Relaxed structures: WCoGe2Si2

The amount of Ga in WCoGe2Si2 was varied, by putting it in place of one Si atom in cells of 24 and 12 atoms. In each cell the atoms and the lattice relaxed.

WCoGe2Si2 (P4/mmm), relaxed in GAM (VASP):
{"group": "P4/mmm", "cell": {"a": 3.15, "c": 7.762}, "sites": [["Co", "1a", 0, 0, 0], ["Ge", "2h", 0.5, 0.5, 0.1602], ["Si", "2g", 0, 0, 0.3303], ["W", "1d", 0.5, 0.5, 0.5]]}

WCoGe2Si2 (P4/mmm), relaxed in LAK (VASP):
{"group": "P4/mmm", "cell": {"a": 3.263, "c": 7.708}, "sites": [["Co", "1a", 0, 0, 0], ["Ge", "2h", 0.5, 0.5, 0.157], ["Si", "2g", 0, 0, 0.3317], ["W", "1d", 0.5, 0.5, 0.5]]}

WCoGe2Si2 (P4/mmm), relaxed in HSE06 (our DFT code):
{"group": "P4/mmm", "cell": {"a": 3.235, "c": 7.644}, "sites": [["Co", "1a", 0, 0, 0], ["Ge", "2h", 0.5, 0.5, 0.1555], ["Si", "2g", 0, 0, 0.3302], ["W", "1d", 0.5, 0.5, 0.5]]}

WCoGe2Si2 (P4/mmm), relaxed in HSEsol+SOC (our DFT code):
{"group": "P4/mmm", "cell": {"a": 3.214, "c": 7.589}, "sites": [["Co", "1a", 0, 0, 0], ["Ge", "2h", 0.5, 0.5, 0.1552], ["Si", "2g", 0, 0, 0.3294], ["W", "1d", 0.5, 0.5, 0.5]]}

Ga substituting for Si in WCoGe2Si2 (P4/mmm), 12.5% Ga, relaxed in r2SCAN (our DFT code):
{"group": "I4mm", "cell": {"a": 6.502, "c": 15.344}, "sites": [["Co", "2a", 0, 0, 0.0007], ["Co", "2a", 0, 0, 0.506], ["Co", "4b", 0, 0.5, 0.4997], ["Ga", "2a", 0, 0, 0.3381], ["Ge", "8c", 0.2487, 0.2487, 0.9219], ["Ge", "8c", 0.2497, 0.2497, 0.0777], ["Si", "2a", 0, 0, 0.1678], ["Si", "2a", 0, 0, 0.6648], ["Si", "2a", 0, 0, 0.8345], ["Si", "4b", 0, 0.5, 0.1647], ["Si", "4b", 0, 0.5, 0.3335], ["W", "8c", 0.2465, 0.2465, 0.7486]]}

Ga substituting for Si in WCoGe2Si2 (P4/mmm), 12.5% Ga, relaxed in PBEsol (our DFT code):
{"group": "I4mm", "cell": {"a": 6.473, "c": 15.391}, "sites": [["Co", "2a", 0, 0, 0.001], ["Co", "2a", 0, 0, 0.5059], ["Co", "4b", 0, 0.5, 0.4996], ["Ga", "2a", 0, 0, 0.3377], ["Ge", "8c", 0.249, 0.249, 0.9217], ["Ge", "8c", 0.2495, 0.2495, 0.0778], ["Si", "2a", 0, 0, 0.168], ["Si", "2a", 0, 0, 0.6647], ["Si", "2a", 0, 0, 0.8344], ["Si", "4b", 0, 0.5, 0.1648], ["Si", "4b", 0, 0.5, 0.3334], ["W", "8c", 0.2464, 0.2464, 0.7486]]}

Ga substituting for Si in WCoGe2Si2 (P4/mmm), 12.5% Ga, relaxed in GAM (VASP):
{"group": "I4mm", "cell": {"a": 6.325, "c": 15.569}, "sites": [["Co", "2a", 0, 0, 0.0009], ["Co", "2a", 0, 0, 0.504], ["Co", "4b", 0, 0.5, 0.0002], ["Ga", "2a", 0, 0, 0.3375], ["Ge", "8c", 0.2468, 0.2468, 0.9203], ["Ge", "8c", 0.2497, 0.2497, 0.0801], ["Si", "2a", 0, 0, 0.1668], ["Si", "2a", 0, 0, 0.6646], ["Si", "2a", 0, 0, 0.8335], ["Si", "4b", 0, 0.5, 0.1651], ["Si", "4b", 0, 0.5, 0.3334], ["W", "8c", 0.2466, 0.2466, 0.7485]]}

Ga substituting for Si in WCoGe2Si2 (P4/mmm), 12.5% Ga, relaxed in HSE06 (our DFT code):
{"group": "I4mm", "cell": {"a": 6.477, "c": 15.342}, "sites": [["Co", "2a", 0, 0, 0.0001], ["Co", "2a", 0, 0, 0.5058], ["Co", "4b", 0, 0.5, 0.4999], ["Ga", "2a", 0, 0, 0.3382], ["Ge", "8c", 0.2485, 0.2485, 0.9221], ["Ge", "8c", 0.2496, 0.2496, 0.0776], ["Si", "2a", 0, 0, 0.1682], ["Si", "2a", 0, 0, 0.6647], ["Si", "2a", 0, 0, 0.834], ["Si", "4b", 0, 0.5, 0.1648], ["Si", "4b", 0, 0.5, 0.3334], ["W", "8c", 0.2467, 0.2467, 0.7486]]}

Ga substituting for Si in WCoGe2Si2 (P4/mmm), 25% Ga, relaxed in r2SCAN (our DFT code):
12
Lattice="-3.2548 3.2548 0 -3.2548 -3.2548 0 3.2548 0 7.705" pbc="T T T"
Co -3.255 0 0.092
Ge -1.627 -1.627 1.197
Ge -1.627 1.627 1.197
Si -3.255 0 2.538
Si 0 0 2.577
W -1.627 -1.627 3.808
W -1.627 1.627 3.808
Si -3.255 0 5.117
Ga 0 0 5.202
Ge -1.627 -1.627 6.499
Ge -1.627 1.627 6.499
Co -3.255 0 7.695

Ga substituting for Si in WCoGe2Si2 (P4/mmm), 25% Ga, relaxed in PBEsol (our DFT code):
12
Lattice="-3.2399 3.2399 0 -3.2399 -3.2399 0 3.2399 0 7.7216" pbc="T T T"
Co -3.24 0 0.094
Ge -1.62 -1.62 1.202
Ge -1.62 1.62 1.202
Si -3.24 0 2.545
Si 0 0 2.581
W -1.62 -1.62 3.817
W -1.62 1.62 3.817
Si -3.24 0 5.13
Ga 0 0 5.211
Ge -1.62 -1.62 6.509
Ge -1.62 1.62 6.509
Co -3.24 0 7.714

Ga substituting for Si in WCoGe2Si2 (P4/mmm), 25% Ga, relaxed in GAM (VASP):
12
Lattice="-3.1736 3.1736 0 -3.1736 -3.1736 0 3.1736 0 7.8132" pbc="T T T"
Co 0 0 0.011
Co -3.174 0 0.064
Ge -1.587 -1.587 1.254
Ge -1.587 1.587 1.254
Si -3.174 0 2.579
Si 0 0 2.592
W -1.587 -1.587 3.858
W -1.587 1.587 3.858
Si -3.174 0 5.188
Ga 0 0 5.259
Ge -1.587 -1.587 6.575
Ge -1.587 1.587 6.575

Ga substituting for Si in WCoGe2Si2 (P4/mmm), 25% Ga, relaxed in LAK (VASP):
12
Lattice="-3.2758 3.2758 0 -3.2758 -3.2758 0 3.2758 0 7.7656" pbc="T T T"
Co -3.276 0 0.082
Ge -1.638 -1.638 1.216
Ge -1.638 1.638 1.216
Si -3.276 0 2.567
Si 0 0 2.608
W -1.638 -1.638 3.833
W -1.638 1.638 3.833
Si -3.276 0 5.144
Ga 0 0 5.243
Ge -1.638 -1.638 6.545
Ge -1.638 1.638 6.545
Co -3.276 0 7.76

Ga substituting for Si in WCoGe2Si2 (P4/mmm), 25% Ga, relaxed in HSE06 (our DFT code):
12
Lattice="-3.2432 3.2432 0 -3.2432 -3.2432 0 3.2432 0 7.7006" pbc="T T T"
Co -3.243 0 0.087
Ge -1.622 -1.622 1.194
Ge -1.622 1.622 1.194
Si -3.243 0 2.536
Si 0 0 2.579
W -1.622 -1.622 3.805
W -1.622 1.622 3.805
Si -3.243 0 5.112
Ga 0 0 5.197
Ge -1.622 -1.622 6.5
Ge -1.622 1.622 6.5
Co -3.243 0 7.693

Ga substituting for Si in WCoGe2Si2 (P4/mmm), 25% Ga, relaxed in HSEsol+SOC (our DFT code):
12
Lattice="-3.2211 3.2211 0 -3.2211 -3.2211 0 3.2211 0 7.6431" pbc="T T T"
Co -3.221 0 0.085
Ge -1.611 -1.611 1.183
Ge -1.611 1.611 1.183
Si -3.221 0 2.513
Si 0 0 2.554
W -1.611 -1.611 3.779
W -1.611 1.611 3.779
Si -3.221 0 5.082
Ga 0 0 5.161
Ge -1.611 -1.611 6.453
Ge -1.611 1.611 6.453
Co -3.221 0 7.633
